Relaxed structures: Y3NiGa3Si2

One point defect at a time was put into Y3NiGa3Si2: Si vacancy; Si-on-Ga antisite; Y vacancy. The perfect cell has 27 atoms. Its lattice was held, and the atoms relaxed.

Y3NiGa3Si2 (P31m), relaxed in r2SCAN:
{"group": "P31m", "cell": {"a": 6.859, "c": 4.133}, "sites": [["Ga", "3c", 0, 0.2334, 0.4999], ["Ni", "1a", 0, 0, 0.9998], ["Si", "2b", "1/3", "2/3", 0.5001], ["Y", "3c", 0, 0.5969, 0.0001]]}

Y3NiGa3Si2 (P31m), relaxed in PBEsol:
{"group": "P31m", "cell": {"a": 6.789, "c": 4.099}, "sites": [["Ga", "3c", 0, 0.2347, 0.4999], ["Ni", "1a", 0, 0, 0.9998], ["Si", "2b", "1/3", "2/3", 0.5002], ["Y", "3c", 0, 0.5956, 0.0001]]}

Y3NiGa3Si2 (P31m), relaxed in r2SCAN+rVV10:
{"group": "P31m", "cell": {"a": 6.832, "c": 4.123}, "sites": [["Ga", "3c", 0, 0.2335, 0.4999], ["Ni", "1a", 0, 0, 0.9997], ["Si", "2b", "1/3", "2/3", 0.5002], ["Y", "3c", 0, 0.5965, 0.0001]]}

A neutral Si vacancy in Y3NiGa3Si2 (P31m), 27-atom cell, relaxed in r2SCAN:
{"group": "R3", "cell": {"a": 11.881, "c": 12.4}, "sites": [["Ga", "9b", 0.152, 0.7387, 0.5018], ["Ga", "9b", 0.1566, 0.7463, 0.834], ["Ga", "9b", 0.1585, 0.7439, 0.1645], ["Ni", "9b", 0.0025, 0.6671, 0.3337], ["Si", "3a", 0, 0, 0.493], ["Si", "3a", 0, 0, 0.8389], ["Si", "9b", 0.0059, 0.3362, 0.5001], ["Y", "9b", 0.0614, 0.1966, 0.0059], ["Y", "9b", 0.0622, 0.1954, 0.6661], ["Y", "9b", 0.0645, 0.1996, 0.3277]]}

A neutral Si vacancy in Y3NiGa3Si2 (P31m), 27-atom cell, relaxed in PBEsol:
{"group": "R3", "cell": {"a": 11.758, "c": 12.296}, "sites": [["Ga", "9b", 0.1534, 0.7398, 0.5017], ["Ga", "9b", 0.1571, 0.7461, 0.834], ["Ga", "9b", 0.1592, 0.7449, 0.1646], ["Ni", "9b", 0.0019, 0.6673, 0.3336], ["Si", "3a", 0, 0, 0.4936], ["Si", "3a", 0, 0, 0.8383], ["Si", "9b", 0.0062, 0.3364, 0.5001], ["Y", "9b", 0.0604, 0.1958, 0.0061], ["Y", "9b", 0.0619, 0.1952, 0.666], ["Y", "9b", 0.0634, 0.1988, 0.3277]]}

A neutral Si vacancy in Y3NiGa3Si2 (P31m), 27-atom cell, relaxed in r2SCAN+rVV10:
{"group": "R3", "cell": {"a": 11.834, "c": 12.368}, "sites": [["Ga", "9b", 0.1522, 0.7389, 0.1684], ["Ga", "9b", 0.1566, 0.7463, 0.5007], ["Ga", "9b", 0.1586, 0.744, 0.8311], ["Ni", "9b", 0.0024, 0.6671, 0.0003], ["Si", "3a", 0, 0, 0.1598], ["Si", "3a", 0, 0, 0.5054], ["Si", "9b", 0.0061, 0.3363, 0.1668], ["Y", "9b", 0.0611, 0.1962, 0.6729], ["Y", "9b", 0.062, 0.1953, 0.3327], ["Y", "9b", 0.0641, 0.1991, 0.9941]]}

A neutral Si-on-Ga antisite in Y3NiGa3Si2 (P31m), 27-atom cell, relaxed in r2SCAN:
27
Lattice="3.4297 5.9405 -4.1334 3.4297 -5.9405 -4.1334 -6.8595 0 -4.1334" pbc="T T T"
Ga 0.796 -1.379 -10.339
Ga -1.608 0 -10.319
Ga 0.796 1.379 -10.339
Y -1.375 -2.397 -8.257
Ni 0.001 0 -8.274
Y 2.763 0 -8.268
Y -1.375 2.397 -8.257
Si 0.034 -3.993 -6.203
Si -3.425 -1.985 -6.202
Si 3.435 -1.972 -6.194
Ga 0.792 -1.373 -6.195
Ga -1.608 0 -6.209
Ga 0.792 1.373 -6.195
Si -3.425 1.985 -6.202
Si 3.435 1.972 -6.194
Si 0.034 3.993 -6.203
Y 2.047 -3.557 -4.148
Y -1.375 -2.401 -4.131
Y -4.1 0 -4.14
Ni -0.073 0 -4.068
Y 2.741 0 -4.127
Y -1.375 2.401 -4.131
Y 2.047 3.557 -4.148
Ga 0.809 -1.405 -2.067
Si -1.542 0 -2.072
Ga 0.809 1.405 -2.067
Ni -0.047 0 -0.05

A neutral Si-on-Ga antisite in Y3NiGa3Si2 (P31m), 27-atom cell, relaxed in PBEsol:
27
Lattice="3.3943 5.8791 -4.0987 3.3943 -5.8791 -4.0987 -6.7886 0 -4.0987" pbc="T T T"
Ga 0.795 -1.372 -10.253
Ga 0.795 1.372 -10.253
Ga -1.599 0 -10.232
Y -1.365 -2.381 -8.188
Ni 0.002 0 -8.202
Y 2.745 0 -8.196
Y -1.365 2.381 -8.188
Si 0.034 -3.954 -6.152
Si -3.39 -1.966 -6.151
Ga -1.599 0 -6.159
Si -3.39 1.966 -6.151
Si 0.034 3.954 -6.152
Si 3.399 -1.952 -6.141
Ga 0.789 -1.37 -6.143
Ga 0.789 1.37 -6.143
Si 3.399 1.952 -6.141
Y 2.021 -3.514 -4.111
Y -1.365 -2.385 -4.097
Y -4.048 0 -4.108
Y 2.723 0 -4.092
Y -1.365 2.385 -4.097
Y 2.021 3.514 -4.111
Ni -0.069 0 -4.039
Si -1.55 0 -2.055
Ga 0.804 -1.396 -2.05
Ga 0.804 1.396 -2.05
Ni -0.048 0 -0.048

A neutral Si-on-Ga antisite in Y3NiGa3Si2 (P31m), 27-atom cell, relaxed in r2SCAN+rVV10:
27
Lattice="3.4162 5.917 -4.1226 3.4162 -5.917 -4.1226 -6.8324 0 -4.1226" pbc="T T T"
Ga 0.794 -1.375 -10.312
Ga -1.602 0 -10.292
Ga 0.794 1.375 -10.312
Ni 0.001 0 -8.252
Y -1.371 -2.39 -8.235
Y 2.754 0 -8.246
Y -1.371 2.39 -8.235
Si 0.032 -3.976 -6.187
Si -3.412 -1.978 -6.186
Si 3.421 -1.964 -6.178
Ga 0.789 -1.369 -6.179
Ga -1.602 0 -6.194
Ga 0.789 1.369 -6.179
Si -3.412 1.978 -6.186
Si 3.421 1.964 -6.178
Si 0.032 3.976 -6.187
Y 2.038 -3.541 -4.137
Y -1.371 -2.394 -4.121
Y -4.081 0 -4.13
Ni -0.07 0 -4.061
Y 2.733 0 -4.116
Y -1.371 2.394 -4.121
Y 2.038 3.541 -4.137
Ga 0.806 -1.4 -2.062
Si -1.54 0 -2.067
Ga 0.806 1.4 -2.062
Ni -0.046 0 -0.047

A neutral Y vacancy in Y3NiGa3Si2 (P31m), 27-atom cell, relaxed in r2SCAN:
26
Lattice="3.4297 5.9405 -4.1334 3.4297 -5.9405 -4.1334 -6.8595 0 -4.1334" pbc="T T T"
Ga 0.84 -1.387 -10.399
Ga 0.84 1.387 -10.399
Ga -1.574 0 -10.322
Y -1.388 -2.463 -8.255
Ni -0.001 0 -8.294
Ni 6.842 0 -8.261
Y -1.388 2.463 -8.255
Y 2.764 0 -8.238
Si -0.002 -3.988 -6.226
Si 3.425 -1.996 -6.207
Si -3.442 -1.942 -6.166
Ga 0.783 -1.391 -6.196
Ga -1.643 0 -6.176
Ga 0.783 1.391 -6.196
Si -3.442 1.942 -6.166
Si 3.425 1.996 -6.207
Si -0.002 3.988 -6.226
Y 2.785 0 -4.17
Y 2.036 -3.537 -4.13
Y -1.408 -2.368 -4.147
Ni 0.028 0 -4.112
Y -1.408 2.368 -4.147
Y 2.036 3.537 -4.13
Ga -1.615 0 -2.107
Ga 0.836 -1.363 -2.001
Ga 0.836 1.363 -2.001

A neutral Y vacancy in Y3NiGa3Si2 (P31m), 27-atom cell, relaxed in PBEsol:
26
Lattice="3.3943 5.8791 -4.0987 3.3943 -5.8791 -4.0987 -6.7886 0 -4.0987" pbc="T T T"
Ga 0.827 -1.383 -10.307
Ga 0.827 1.383 -10.307
Ga -1.571 0 -10.238
Y -1.38 -2.433 -8.182
Ni 0.003 0 -8.221
Y 2.752 0 -8.168
Ni 6.773 0 -8.191
Y -1.38 2.433 -8.182
Si -0.002 -3.958 -6.185
Si 3.391 -1.976 -6.154
Si 3.391 1.976 -6.154
Si -0.002 3.958 -6.185
Si -3.41 -1.917 -6.104
Ga 0.783 -1.387 -6.147
Ga -1.628 0 -6.115
Ga 0.783 1.387 -6.147
Si -3.41 1.917 -6.104
Y 2.008 -3.491 -4.097
Y -1.39 -2.362 -4.116
Ni 0.031 0 -4.083
Y 2.767 0 -4.135
Y -1.39 2.362 -4.116
Y 2.008 3.491 -4.097
Ga -1.604 0 -2.096
Ga 0.825 -1.359 -1.985
Ga 0.825 1.359 -1.985

A neutral Y vacancy in Y3NiGa3Si2 (P31m), 27-atom cell, relaxed in r2SCAN+rVV10:
26
Lattice="3.4162 5.917 -4.1226 3.4162 -5.917 -4.1226 -6.8324 0 -4.1226" pbc="T T T"
Ga 0.836 -1.383 -10.371
Ga 0.836 1.383 -10.371
Ga -1.57 0 -10.297
Ni -0.001 0 -8.273
Y -1.385 -2.454 -8.232
Y 2.757 0 -8.216
Ni 6.819 0 -8.239
Y -1.385 2.454 -8.232
Si -0.003 -3.979 -6.215
Si 3.412 -1.988 -6.19
Ga 0.781 -1.387 -6.181
Ga -1.637 0 -6.157
Ga 0.781 1.387 -6.181
Si 3.412 1.988 -6.19
Si -0.003 3.979 -6.215
Si -3.431 -1.928 -6.145
Si -3.431 1.928 -6.145
Y 2.777 0 -4.161
Y 2.026 -3.52 -4.119
Y -1.401 -2.364 -4.138
Ni 0.03 0 -4.102
Y -1.401 2.364 -4.138
Y 2.026 3.52 -4.119
Ga -1.609 0 -2.103
Ga 0.833 -1.359 -1.996
Ga 0.833 1.359 -1.996
